Relaxed structures: Ca3SnO

In Ca3SnO, one Sn atom in 8 was replaced by Ge, As or Bi. All runs used one cell of 40 atoms, in which the atoms and the lattice relaxed.

Ca3SnO (Pm-3m), relaxed in SG4 (VASP):
{"group": "Pm-3m", "cell": {"a": 4.788}, "sites": [["Ca", "3c", 0, 0.5, 0.5], ["O", "1b", 0.5, 0.5, 0.5], ["Sn", "1a", 0, 0, 0]]}

Ca3SnO (Pm-3m), relaxed in r2SCAN+D3(BJ)-ATM (our DFT code):
{"group": "Pm-3m", "cell": {"a": 4.795}, "sites": [["Ca", "3c", 0, 0.5, 0.5], ["O", "1b", 0.5, 0.5, 0.5], ["Sn", "1a", 0, 0, 0]]}

Ca3SnO (Pm-3m), relaxed in B3LYP (our DFT code):
{"group": "Pm-3m", "cell": {"a": 4.856}, "sites": [["Ca", "3c", 0, 0.5, 0.5], ["O", "1b", 0.5, 0.5, 0.5], ["Sn", "1a", 0, 0, 0]]}

Ge substituting for Sn in Ca3SnO (Pm-3m), 1 in 8, relaxed in r2SCAN (our DFT code):
{"group": "Pm-3m", "cell": {"a": 9.609}, "sites": [["Ca", "12i", 0, 0.2477, 0.2477], ["Ca", "12j", 0.2495, 0.2495, 0.5], ["Ge", "1a", 0, 0, 0], ["O", "8g", 0.249, 0.249, 0.249], ["Sn", "1b", 0.5, 0.5, 0.5], ["Sn", "3c", 0, 0.5, 0.5], ["Sn", "3d", 0, 0, 0.5]]}

Ge substituting for Sn in Ca3SnO (Pm-3m), 1 in 8, relaxed in PBEsol (our DFT code):
{"group": "Pm-3m", "cell": {"a": 9.52}, "sites": [["Ca", "12i", 0, 0.2477, 0.2477], ["Ca", "12j", 0.2495, 0.2495, 0.5], ["Ge", "1a", 0, 0, 0], ["O", "8g", 0.2492, 0.2492, 0.2492], ["Sn", "1b", 0.5, 0.5, 0.5], ["Sn", "3c", 0, 0.5, 0.5], ["Sn", "3d", 0, 0, 0.5]]}

Ge substituting for Sn in Ca3SnO (Pm-3m), 1 in 8, relaxed in SG4 (VASP):
{"group": "Pm-3m", "cell": {"a": 9.55}, "sites": [["Ca", "12i", 0, 0.2477, 0.2477], ["Ca", "12j", 0.2495, 0.2495, 0.5], ["Ge", "1a", 0, 0, 0], ["O", "8g", 0.2492, 0.2492, 0.2492], ["Sn", "1b", 0.5, 0.5, 0.5], ["Sn", "3c", 0, 0.5, 0.5], ["Sn", "3d", 0, 0, 0.5]]}

Ge substituting for Sn in Ca3SnO (Pm-3m), 1 in 8, relaxed in r2SCAN+D3(BJ)-ATM (our DFT code):
{"group": "Pm-3m", "cell": {"a": 9.564}, "sites": [["Ca", "12i", 0, 0.2477, 0.2477], ["Ca", "12j", 0.2495, 0.2495, 0.5], ["Ge", "1a", 0, 0, 0], ["O", "8g", 0.2491, 0.2491, 0.2491], ["Sn", "1b", 0.5, 0.5, 0.5], ["Sn", "3c", 0, 0.5, 0.5], ["Sn", "3d", 0, 0, 0.5]]}

Ge substituting for Sn in Ca3SnO (Pm-3m), 1 in 8, relaxed in HSE06 (our DFT code):
{"group": "Pm-3m", "cell": {"a": 9.626}, "sites": [["Ca", "12i", 0, 0.2478, 0.2478], ["Ca", "12j", 0.2495, 0.2495, 0.5], ["Ge", "1a", 0, 0, 0], ["O", "8g", 0.249, 0.249, 0.249], ["Sn", "1b", 0.5, 0.5, 0.5], ["Sn", "3c", 0, 0.5, 0.5], ["Sn", "3d", 0, 0, 0.5]]}

Ge substituting for Sn in Ca3SnO (Pm-3m), 1 in 8, relaxed in B3LYP (our DFT code):
{"group": "Pm-3m", "cell": {"a": 9.685}, "sites": [["Ca", "12i", 0, 0.2478, 0.2478], ["Ca", "12j", 0.2495, 0.2495, 0.5], ["Ge", "1a", 0, 0, 0], ["O", "8g", 0.249, 0.249, 0.249], ["Sn", "1b", 0.5, 0.5, 0.5], ["Sn", "3c", 0, 0.5, 0.5], ["Sn", "3d", 0, 0, 0.5]]}

Ge substituting for Sn in Ca3SnO (Pm-3m), 1 in 8, relaxed in vdW-DF-cx (SIESTA):
{"group": "Pm-3m", "cell": {"a": 9.552}, "sites": [["Ca", "12i", 0, 0.2478, 0.2478], ["Ca", "12j", 0.2495, 0.2495, 0.5], ["Ge", "1a", 0, 0, 0], ["O", "8g", 0.2492, 0.2492, 0.2492], ["Sn", "1b", 0.5, 0.5, 0.5], ["Sn", "3c", 0, 0.5, 0.5], ["Sn", "3d", 0, 0, 0.5]]}

As substituting for Sn in Ca3SnO (Pm-3m), 1 in 8, spin-polarized, relaxed in r2SCAN (our DFT code):
{"group": "Pm-3m", "cell": {"a": 9.599}, "sites": [["As", "1a", 0, 0, 0], ["Ca", "12i", 0, 0.2498, 0.2498], ["Ca", "12j", 0.2496, 0.2496, 0.5], ["O", "8g", 0.2482, 0.2482, 0.2482], ["Sn", "1b", 0.5, 0.5, 0.5], ["Sn", "3c", 0, 0.5, 0.5], ["Sn", "3d", 0, 0, 0.5]]}

As substituting for Sn in Ca3SnO (Pm-3m), 1 in 8, spin-polarized, relaxed in PBEsol (our DFT code):
{"group": "Pm-3m", "cell": {"a": 9.517}, "sites": [["As", "1a", 0, 0, 0], ["Ca", "12i", 0, 0.2497, 0.2497], ["Ca", "12j", 0.2496, 0.2496, 0.5], ["O", "8g", 0.2483, 0.2483, 0.2483], ["Sn", "1b", 0.5, 0.5, 0.5], ["Sn", "3c", 0, 0.5, 0.5], ["Sn", "3d", 0, 0, 0.5]]}

As substituting for Sn in Ca3SnO (Pm-3m), 1 in 8, spin-polarized, relaxed in r2SCAN+D3(BJ)-ATM (our DFT code):
{"group": "Pm-3m", "cell": {"a": 9.553}, "sites": [["As", "1a", 0, 0, 0], ["Ca", "12i", 0, 0.2498, 0.2498], ["Ca", "12j", 0.2497, 0.2497, 0.5], ["O", "8g", 0.2482, 0.2482, 0.2482], ["Sn", "1b", 0.5, 0.5, 0.5], ["Sn", "3c", 0, 0.5, 0.5], ["Sn", "3d", 0, 0, 0.5]]}

As substituting for Sn in Ca3SnO (Pm-3m), 1 in 8, spin-polarized, relaxed in vdW-DF-cx (SIESTA):
{"group": "Pm-3m", "cell": {"a": 9.549}, "sites": [["As", "1a", 0, 0, 0], ["Ca", "12i", 0, 0.2497, 0.2497], ["Ca", "12j", 0.2497, 0.2497, 0.5], ["O", "8g", 0.2483, 0.2483, 0.2483], ["Sn", "1b", 0.5, 0.5, 0.5], ["Sn", "3c", 0, 0.5, 0.5], ["Sn", "3d", 0, 0, 0.5]]}

Bi substituting for Sn in Ca3SnO (Pm-3m), 1 in 8, spin-polarized, relaxed in r2SCAN (our DFT code):
{"group": "Pm-3m", "cell": {"a": 9.638}, "sites": [["Bi", "1a", 0, 0, 0], ["Ca", "12i", 0, 0.2532, 0.2532], ["Ca", "12j", 0.2505, 0.2505, 0.5], ["O", "8g", 0.2494, 0.2494, 0.2494], ["Sn", "1b", 0.5, 0.5, 0.5], ["Sn", "3c", 0, 0.5, 0.5], ["Sn", "3d", 0, 0, 0.5]]}

Bi substituting for Sn in Ca3SnO (Pm-3m), 1 in 8, spin-polarized, relaxed in PBEsol (our DFT code):
{"group": "Pm-3m", "cell": {"a": 9.555}, "sites": [["Bi", "1a", 0, 0, 0], ["Ca", "12i", 0, 0.2529, 0.2529], ["Ca", "12j", 0.2503, 0.2503, 0.5], ["O", "8g", 0.2495, 0.2495, 0.2495], ["Sn", "1b", 0.5, 0.5, 0.5], ["Sn", "3c", 0, 0.5, 0.5], ["Sn", "3d", 0, 0, 0.5]]}

Bi substituting for Sn in Ca3SnO (Pm-3m), 1 in 8, spin-polarized, relaxed in r2SCAN+D3(BJ)-ATM (our DFT code):
{"group": "Pm-3m", "cell": {"a": 9.592}, "sites": [["Bi", "1a", 0, 0, 0], ["Ca", "12i", 0, 0.2531, 0.2531], ["Ca", "12j", 0.2504, 0.2504, 0.5], ["O", "8g", 0.2494, 0.2494, 0.2494], ["Sn", "1b", 0.5, 0.5, 0.5], ["Sn", "3c", 0, 0.5, 0.5], ["Sn", "3d", 0, 0, 0.5]]}

Bi substituting for Sn in Ca3SnO (Pm-3m), 1 in 8, spin-polarized, relaxed in vdW-DF-cx (SIESTA):
{"group": "Pm-3m", "cell": {"a": 9.587}, "sites": [["Bi", "1a", 0, 0, 0], ["Ca", "12i", 0, 0.2529, 0.2529], ["Ca", "12j", 0.2503, 0.2503, 0.5], ["O", "8g", 0.2494, 0.2494, 0.2494], ["Sn", "1b", 0.5, 0.5, 0.5], ["Sn", "3c", 0, 0.5, 0.5], ["Sn", "3d", 0, 0, 0.5]]}
